Relaxed structures: TiNb4CN4

One point defect at a time was put into TiNb4CN4: Nb vacancy (next to 2 C and 4 N); C interstitial. The perfect cell has 30 atoms. Its lattice was held, and the atoms relaxed.

TiNb4CN4 (C2/m), relaxed in PBEsol (VASP):
{"group": "C2/m", "cell": {"a": 10.248, "b": 3.081, "c": 7.564, "beta": 119.58}, "sites": [["C", "2c", 0, 0, 0.5], ["N", "4i", 0.0944, 0.5, 0.9054], ["N", "4i", 0.1984, 0, 0.2937], ["Nb", "4i", 0.0963, 0.5, 0.3997], ["Nb", "4i", 0.1952, 0, 0.8014], ["Ti", "2a", 0, 0, 0]]}

A neutral Nb vacancy (next to 2 C and 4 N) in TiNb4CN4 (C2/m), 30-atom cell, relaxed in PBEsol (VASP):
29
Lattice="-5.124 -4.6221 0.0026 -5.124 4.6221 0.0026 3.7299 0 -6.5802" pbc="T T T"
Ti -1.399 -1.496 -6.465
Ti -1.399 1.496 -6.465
N -2.711 0 -5.993
N -2.754 -3.102 -5.943
N -2.754 3.102 -5.943
Nb -4.093 -1.481 -5.23
Nb 0.857 0 -5.209
Nb -4.093 1.481 -5.23
N -0.454 -1.565 -4.649
N -5.59 0 -4.605
N -0.454 1.565 -4.649
Nb -1.902 -3.006 -3.941
Nb -1.902 3.006 -3.941
C -3.224 -1.496 -3.313
C 1.884 0 -3.326
C -3.224 1.496 -3.313
Nb -4.693 -3.129 -2.672
Nb -4.552 0 -2.659
Nb -4.693 3.129 -2.672
N -6.04 -1.533 -1.927
N -6.04 1.533 -1.927
N -0.953 0 -1.835
Nb -2.386 -1.578 -1.386
Nb -2.386 1.578 -1.386
Nb -7.516 0 -1.341
N -3.802 -3.06 -0.625
N -3.767 0 -0.638
N -3.802 3.06 -0.625
Ti -10.156 0 -0.049

A neutral C interstitial in TiNb4CN4 (C2/m), 30-atom cell, relaxed in PBEsol (VASP):
31
Lattice="-5.124 -4.6221 0.0026 -5.124 4.6221 0.0026 3.7299 0 -6.5802" pbc="T T T"
Ti -1.162 1.541 -6.538
N -2.747 -3.081 -5.982
N -2.71 -0.206 -5.858
N -2.71 3.287 -5.858
Nb -3.994 1.541 -5.511
Nb -4.169 -1.611 -5.222
Nb 0.955 0.07 -5.224
N -0.376 -1.588 -4.766
N -5.5 0.047 -4.763
N -0.517 1.541 -4.63
Nb -1.787 -3.081 -3.985
Nb -1.841 -0.026 -3.935
Nb -1.841 3.107 -3.935
C -3.253 1.541 -3.432
C -3.222 -1.548 -3.308
C -8.346 0.007 -3.305
Nb -4.592 -3.081 -2.728
Nb -4.64 0.033 -2.741
Nb -4.64 3.049 -2.741
C -6.026 1.541 -1.989
N -6.007 -1.558 -1.947
N -0.883 0.017 -1.95
Nb -2.406 -1.37 -1.352
Nb -2.346 1.541 -1.388
Nb -7.53 -0.171 -1.35
N -6.659 1.541 -0.762
N -3.926 -3.081 -0.705
N -3.801 0.005 -0.662
N -3.801 3.077 -0.662
Ti -5.171 -1.569 -0.02
Ti -0.047 0.028 -0.023
